Relaxed structures: Ta6GeSi

Biaxial strain was applied to Ta6GeSi in the (001) plane. Positive strain is tensile. The atoms and the rest of the lattice relaxed, so that the only stress is the imposed one.

Ta6GeSi (Pm-3), -2% biaxial strain in the (001) plane, relaxed in r2SCAN (VASP):
{"group": "Pmmm", "cell": {"a": 5.024, "b": 5.024, "c": 5.211}, "sites": [["Ge", "1h", 0.5, 0.5, 0.5], ["Si", "1a", 0, 0, 0], ["Ta", "2k", 0.2513, 0.5, 0], ["Ta", "2n", 0, 0.2452, 0.5], ["Ta", "2s", 0.5, 0, 0.2475]]}

Ta6GeSi (Pm-3), -2% biaxial strain in the (001) plane, relaxed in PBEsol (VASP):
{"group": "Pmmm", "cell": {"a": 4.995, "b": 4.995, "c": 5.176}, "sites": [["Ge", "1h", 0.5, 0.5, 0.5], ["Si", "1a", 0, 0, 0], ["Ta", "2k", 0.2509, 0.5, 0], ["Ta", "2n", 0, 0.2456, 0.5], ["Ta", "2s", 0.5, 0, 0.2477]]}

Ta6GeSi (Pm-3), -1% biaxial strain in the (001) plane, relaxed in r2SCAN (VASP):
{"group": "Pmmm", "cell": {"a": 5.076, "b": 5.076, "c": 5.17}, "sites": [["Ge", "1h", 0.5, 0.5, 0.5], ["Si", "1a", 0, 0, 0], ["Ta", "2k", 0.2498, 0.5, 0], ["Ta", "2n", 0, 0.2462, 0.5], ["Ta", "2s", 0.5, 0, 0.2475]]}

Ta6GeSi (Pm-3), -1% biaxial strain in the (001) plane, relaxed in PBEsol (VASP):
{"group": "Pmmm", "cell": {"a": 5.046, "b": 5.046, "c": 5.135}, "sites": [["Ge", "1h", 0.5, 0.5, 0.5], ["Si", "1a", 0, 0, 0], ["Ta", "2k", 0.2491, 0.5, 0], ["Ta", "2n", 0, 0.2465, 0.5], ["Ta", "2s", 0.5, 0, 0.2475]]}

Ta6GeSi (Pm-3), +1% biaxial strain in the (001) plane, relaxed in r2SCAN (VASP):
{"group": "Pmmm", "cell": {"a": 5.088, "b": 5.178, "c": 5.178}, "sites": [["Ge", "1h", 0.5, 0.5, 0.5], ["Si", "1a", 0, 0, 0], ["Ta", "2k", 0.2481, 0.5, 0], ["Ta", "2n", 0, 0.2461, 0.5], ["Ta", "2s", 0.5, 0, 0.2495]]}

Ta6GeSi (Pm-3), +1% biaxial strain in the (001) plane, relaxed in PBEsol (VASP):
{"group": "Pmmm", "cell": {"a": 5.061, "b": 5.147, "c": 5.147}, "sites": [["Ge", "1h", 0.5, 0.5, 0.5], ["Si", "1a", 0, 0, 0], ["Ta", "2k", 0.248, 0.5, 0], ["Ta", "2n", 0, 0.2464, 0.5], ["Ta", "2s", 0.5, 0, 0.2489]]}

Ta6GeSi (Pm-3), +2% biaxial strain in the (001) plane, relaxed in r2SCAN (VASP):
{"group": "Pmmm", "cell": {"a": 5.056, "b": 5.23, "c": 5.23}, "sites": [["Ge", "1h", 0.5, 0.5, 0.5], ["Si", "1a", 0, 0, 0], ["Ta", "2k", 0.2483, 0.5, 0], ["Ta", "2n", 0, 0.2452, 0.5], ["Ta", "2s", 0.5, 0, 0.2504]]}

Ta6GeSi (Pm-3), +2% biaxial strain in the (001) plane, relaxed in PBEsol (VASP):
{"group": "Pmmm", "cell": {"a": 5.03, "b": 5.198, "c": 5.198}, "sites": [["Ge", "1h", 0.5, 0.5, 0.5], ["Si", "1a", 0, 0, 0], ["Ta", "2k", 0.2483, 0.5, 0], ["Ta", "2n", 0, 0.2454, 0.5], ["Ta", "2s", 0.5, 0, 0.2501]]}

Ta6GeSi (Pm-3), +2% biaxial strain in the (001) plane, other dimensions held, relaxed in r2SCAN (VASP):
{"group": "Pmmm", "cell": {"a": 5.127, "b": 5.23, "c": 5.23}, "sites": [["Ge", "1h", 0.5, 0.5, 0.5], ["Si", "1a", 0, 0, 0], ["Ta", "2k", 0.2482, 0.5, 0], ["Ta", "2n", 0, 0.2459, 0.5], ["Ta", "2s", 0.5, 0, 0.2498]]}

Ta6GeSi (Pm-3), +2% biaxial strain in the (001) plane, other dimensions held, relaxed in PBEsol (VASP):
{"group": "Pmmm", "cell": {"a": 5.096, "b": 5.198, "c": 5.198}, "sites": [["Ge", "1h", 0.5, 0.5, 0.5], ["Si", "1a", 0, 0, 0], ["Ta", "2k", 0.2481, 0.5, 0], ["Ta", "2n", 0, 0.2461, 0.5], ["Ta", "2s", 0.5, 0, 0.2493]]}
